Relaxed structures: AuSb3Se3

In AuSb3Se3, one Sb atom in 12 (next to 2 Au and 3 Se) was replaced by Si, Sn or Bi. All runs used one cell of 28 atoms, in which the atoms and the lattice relaxed.

AuSb3Se3 (P21/m), relaxed in r2SCAN:
{"group": "P2_1/m", "cell": {"a": 8.136, "b": 3.99, "c": 11.484, "beta": 90.03}, "sites": [["Au", "2e", 0.1273, 0.75, 0.6283], ["Sb", "2e", 0.119, 0.75, 0.3871], ["Sb", "2e", 0.1209, 0.75, 0.8772], ["Sb", "2e", 0.375, 0.25, 0.6572], ["Se", "2e", 0.13, 0.75, 0.1126], ["Se", "2e", 0.3716, 0.25, 0.8845], ["Se", "2e", 0.3746, 0.25, 0.3661]]}

AuSb3Se3 (P21/m), relaxed in PBEsol:
{"group": "P2_1/m", "cell": {"a": 8.087, "b": 3.948, "c": 11.284, "beta": 90.53}, "sites": [["Au", "2e", 0.128, 0.75, 0.6278], ["Sb", "2e", 0.118, 0.75, 0.3825], ["Sb", "2e", 0.1255, 0.75, 0.8773], ["Sb", "2e", 0.375, 0.25, 0.6537], ["Se", "2e", 0.1305, 0.75, 0.1176], ["Se", "2e", 0.3748, 0.25, 0.368], ["Se", "2e", 0.3765, 0.25, 0.8873]]}

AuSb3Se3 (P21/m), relaxed in HSE06:
{"group": "P2_1/m", "cell": {"a": 8.156, "b": 3.957, "c": 11.486, "beta": 90.75}, "sites": [["Au", "2e", 0.1296, 0.75, 0.3709], ["Sb", "2e", 0.1186, 0.75, 0.6115], ["Sb", "2e", 0.122, 0.75, 0.1221], ["Sb", "2e", 0.3786, 0.25, 0.3402], ["Se", "2e", 0.1273, 0.75, 0.889], ["Se", "2e", 0.3708, 0.25, 0.1146], ["Se", "2e", 0.3727, 0.25, 0.6328]]}

Si substituting for Sb (next to 2 Au and 3 Se) in AuSb3Se3 (P21/m), 1 in 12, relaxed in r2SCAN:
28
Lattice="0 -7.9226 0 8.0944 0 -0.0208 -0.0288 3.9613 11.4831" pbc="T T T"
Se 2.999 -6.94 1.319
Se 7.004 -6.943 1.261
Se 2.999 -2.963 1.319
Se 7.004 -2.96 1.261
Sb 0.928 -4.952 1.387
Sb 0.987 -0.99 1.43
Sb 3.058 -2.984 3.925
Sb 3.058 1.004 3.925
Se 5.08 -4.952 4.016
Se 5.114 -0.99 4.166
Au 1.043 -4.952 4.265
Au 1.031 -0.99 4.304
Sb 7.114 -3.006 4.449
Sb 7.114 1.026 4.449
Sb 0.569 -0.99 7.046
Sb 1.116 -4.952 7.058
Se 3.323 -3.238 7.246
Au 6.928 -3.179 7.212
Au 6.928 1.199 7.212
Se 3.323 1.257 7.246
Sb 5.088 -0.99 7.527
Si 4.987 -4.952 7.768
Sb 7.05 -3.005 10.054
Se 0.988 -0.99 10.145
Se 5.049 -0.99 10.126
Sb 7.05 1.025 10.054
Se 4.955 2.971 10.105
Se 1.031 2.971 10.202

Si substituting for Sb (next to 2 Au and 3 Se) in AuSb3Se3 (P21/m), 1 in 12, relaxed in PBEsol:
28
Lattice="0 -7.8322 0 8.0181 0 0 0.0005 3.9161 11.2706" pbc="T T T"
Se 3.027 -6.856 1.265
Se 6.938 -6.871 1.324
Se 3.027 -2.934 1.265
Se 6.938 -2.919 1.324
Sb 0.984 -4.895 1.366
Sb 1.015 -0.979 1.406
Sb 3.052 -2.957 3.906
Sb 3.052 0.999 3.906
Se 5.044 -4.895 4.004
Se 5.062 -0.979 4.14
Au 1.051 -4.895 4.185
Au 1.057 -0.979 4.233
Sb 7.082 -2.961 4.337
Sb 7.082 1.003 4.337
Sb 1.071 -4.895 6.967
Sb 0.675 -0.979 6.975
Se 3.261 -3.157 7.088
Au 6.878 -3.129 7.091
Se 3.261 1.199 7.088
Au 6.878 1.171 7.091
Sb 5.054 -0.979 7.355
Si 4.968 -4.895 7.578
Sb 6.959 -2.967 9.89
Se 1.004 -0.979 9.901
Sb 6.959 1.009 9.89
Se 4.867 2.937 9.927
Se 4.966 -0.979 9.985
Se 1.05 2.937 9.966

Si substituting for Sb (next to 2 Au and 3 Se) in AuSb3Se3 (P21/m), 1 in 12, relaxed in HSE06:
28
Lattice="0 -7.7993 0 8.2075 0 -0.0919 -0.1299 3.8996 11.5143" pbc="T T T"
Se 7.11 -6.824 1.186
Se 7.11 -2.925 1.186
Se 3.011 -6.84 1.298
Se 3.011 -2.909 1.298
Sb 0.897 -4.875 1.384
Sb 1.006 -0.975 1.425
Sb 3.114 -2.924 3.875
Sb 3.114 0.974 3.875
Se 5.164 -4.875 3.971
Se 5.212 -0.975 4.122
Au 1.073 -4.875 4.23
Sb 7.2 -2.964 4.403
Au 1.061 -0.975 4.362
Sb 7.2 1.014 4.403
Sb 1.145 -4.875 6.979
Sb 0.309 -0.975 7.103
Au 6.904 -3.288 7.17
Se 3.313 -3.169 7.221
Se 3.313 1.219 7.221
Au 6.904 1.338 7.17
Sb 5.161 -0.975 7.486
Si 4.879 -4.875 7.82
Sb 7.05 -2.972 10.031
Sb 7.05 1.022 10.031
Se 5.075 -0.975 10.065
Se 4.914 2.925 10.136
Se 0.851 -0.975 10.176
Se 0.931 2.925 10.288

Sn substituting for Sb (next to 2 Au and 3 Se) in AuSb3Se3 (P21/m), 1 in 12, relaxed in r2SCAN:
28
Lattice="0 -7.9427 0 8.1584 0 -0.0047 -0.0071 3.9713 11.4748" pbc="T T T"
Se 3.033 -6.96 1.312
Se 7.101 -6.935 1.283
Se 3.033 -2.968 1.312
Se 7.101 -2.993 1.283
Sb 0.958 -4.964 1.389
Sb 1.015 -0.993 1.41
Sb 3.072 -2.98 3.923
Sb 3.072 0.995 3.923
Au 1.041 -4.964 4.232
Se 5.102 -4.964 4.176
Se 5.124 -0.993 4.182
Au 1.041 -0.993 4.276
Sb 7.188 -2.984 4.457
Sb 7.188 0.998 4.457
Sb 0.986 -4.964 6.995
Sb 0.932 -0.993 7.045
Au 7.114 -3.004 7.215
Au 7.114 1.018 7.215
Se 3.083 -3.004 7.26
Se 3.083 1.018 7.26
Sb 5.111 -0.993 7.522
Sn 5.044 -4.964 7.577
Sb 7.13 -3.003 10.064
Se 5.112 -0.993 10.136
Sb 7.13 1.018 10.064
Se 1.045 -0.993 10.176
Se 1.036 2.978 10.184
Se 5.129 2.978 10.253

Sn substituting for Sb (next to 2 Au and 3 Se) in AuSb3Se3 (P21/m), 1 in 12, relaxed in PBEsol:
28
Lattice="0 -7.8669 0 8.1013 0 0.0317 0.044 3.9334 11.2688" pbc="T T T"
Se 3.061 -6.89 1.266
Se 3.061 -2.943 1.266
Se 7.058 -6.874 1.351
Sb 1.023 -4.917 1.37
Se 7.058 -2.959 1.351
Sb 1.036 -0.983 1.383
Sb 3.07 -2.952 3.907
Sb 3.07 0.985 3.907
Se 5.082 -4.917 4.139
Au 1.064 -4.917 4.172
Au 1.059 -0.983 4.2
Se 5.102 -0.983 4.153
Sb 7.169 -2.958 4.355
Sb 7.169 0.992 4.355
Sb 0.992 -4.917 6.932
Sb 0.956 -0.983 6.964
Se 3.09 -2.962 7.12
Au 7.086 -2.974 7.11
Se 3.09 0.996 7.12
Au 7.086 1.008 7.11
Sn 5.048 -4.917 7.441
Sb 5.104 -0.983 7.371
Sb 7.086 -2.969 9.918
Se 1.083 -0.983 9.938
Sb 7.086 1.002 9.918
Se 1.077 2.95 9.944
Se 5.075 -0.983 10.014
Se 5.092 2.95 10.131

Sn substituting for Sb (next to 2 Au and 3 Se) in AuSb3Se3 (P21/m), 1 in 12, relaxed in HSE06:
28
Lattice="0 -7.8921 0 8.1752 0 -0.0679 -0.096 3.946 11.4736" pbc="T T T"
Se 7.127 -6.885 1.209
Se 7.127 -2.98 1.209
Se 3.027 -6.919 1.283
Se 3.027 -2.946 1.283
Sb 0.922 -4.933 1.372
Sb 1.059 -0.987 1.39
Sb 3.077 -2.96 3.873
Sb 3.077 0.987 3.873
Au 1.028 -4.933 4.205
Se 5.089 -4.933 4.157
Se 5.12 -0.987 4.153
Au 1.031 -0.987 4.257
Sb 7.174 -2.963 4.42
Sb 7.174 0.99 4.42
Sb 0.95 -4.933 6.954
Sb 0.85 -0.987 7.021
Se 3.023 -2.983 7.22
Au 7.055 -3.001 7.169
Se 3.023 1.01 7.22
Au 7.055 1.028 7.169
Sb 5.047 -0.987 7.501
Sn 4.957 -4.933 7.583
Sb 7.051 -2.988 10.016
Sb 7.051 1.015 10.016
Se 5.049 -0.987 10.094
Se 0.939 -0.987 10.185
Se 0.933 2.96 10.189
Se 5.063 2.96 10.241

Bi substituting for Sb (next to 2 Au and 3 Se) in AuSb3Se3 (P21/m), 1 in 12, relaxed in r2SCAN:
28
Lattice="0 -7.9875 0 8.1977 0 0.0107 0.0143 3.9937 11.4761" pbc="T T T"
Se 3.042 -6.989 1.325
Se 7.156 -6.982 1.31
Se 3.042 -2.995 1.325
Se 7.156 -3.002 1.31
Sb 0.985 -4.992 1.407
Sb 1.006 -0.998 1.404
Sb 3.074 -2.993 3.928
Sb 3.074 0.996 3.928
Se 5.127 -4.992 4.219
Se 5.129 -0.998 4.205
Au 1.044 -4.992 4.27
Au 1.048 -0.998 4.255
Sb 7.227 -2.983 4.439
Sb 7.227 0.986 4.439
Sb 0.947 -4.992 7.043
Sb 1.016 -0.998 7.018
Au 7.19 -2.957 7.215
Au 7.19 0.961 7.215
Se 3.037 -2.947 7.295
Se 3.037 0.95 7.295
Bi 5.111 -4.992 7.493
Sb 5.123 -0.998 7.557
Sb 7.215 -3.002 10.078
Sb 7.215 1.005 10.078
Se 1.078 -0.998 10.2
Se 5.177 -0.998 10.167
Se 1.067 2.995 10.17
Se 5.223 2.995 10.227

Bi substituting for Sb (next to 2 Au and 3 Se) in AuSb3Se3 (P21/m), 1 in 12, relaxed in PBEsol:
28
Lattice="0 -7.9063 0 8.1432 0 0.0514 0.0715 3.9532 11.2763" pbc="T T T"
Se 3.07 -6.919 1.284
Se 3.07 -2.964 1.284
Se 7.116 -6.91 1.376
Sb 1.035 -4.941 1.388
Se 7.116 -2.973 1.376
Sb 1.041 -0.988 1.382
Sb 3.074 -2.962 3.915
Sb 3.074 0.985 3.915
Au 1.066 -4.941 4.202
Se 5.115 -4.941 4.175
Au 1.066 -0.988 4.195
Se 5.113 -0.988 4.174
Sb 7.209 -2.957 4.35
Sb 7.209 0.981 4.35
Sb 0.971 -4.941 6.968
Sb 1.023 -0.988 6.962
Au 7.168 -2.926 7.121
Au 7.168 0.949 7.121
Se 3.051 -2.926 7.156
Se 3.051 0.95 7.156
Bi 5.111 -4.941 7.375
Sb 5.123 -0.988 7.408
Sb 7.185 -2.968 9.939
Sb 7.185 0.991 9.939
Se 1.114 2.965 9.943
Se 1.129 -0.988 9.963
Se 5.154 -0.988 10.045
Se 5.199 2.965 10.126

Bi substituting for Sb (next to 2 Au and 3 Se) in AuSb3Se3 (P21/m), 1 in 12, relaxed in HSE06:
28
Lattice="0 -7.9315 0 8.2169 0 -0.0449 -0.0635 3.9658 11.4657" pbc="T T T"
Se 7.189 -6.934 1.242
Se 7.189 -2.981 1.242
Se 3.032 -6.941 1.298
Se 3.032 -2.974 1.298
Sb 0.989 -4.957 1.392
Sb 1.014 -0.991 1.387
Sb 3.079 -2.972 3.886
Sb 3.079 0.989 3.886
Se 5.123 -4.957 4.188
Au 1.036 -0.991 4.23
Se 5.118 -0.991 4.181
Au 1.033 -4.957 4.255
Sb 7.212 -2.964 4.401
Sb 7.212 0.981 4.401
Sb 0.896 -4.957 7.02
Sb 0.974 -0.991 6.979
Au 7.142 -2.929 7.169
Au 7.142 0.946 7.169
Se 2.98 -2.927 7.255
Se 2.98 0.944 7.255
Bi 5.059 -4.957 7.472
Sb 5.049 -0.991 7.539
Sb 7.156 -2.979 10.029
Sb 7.156 0.996 10.029
Se 5.128 -0.991 10.133
Se 0.992 -0.991 10.203
Se 0.977 2.974 10.167
Se 5.179 2.974 10.184
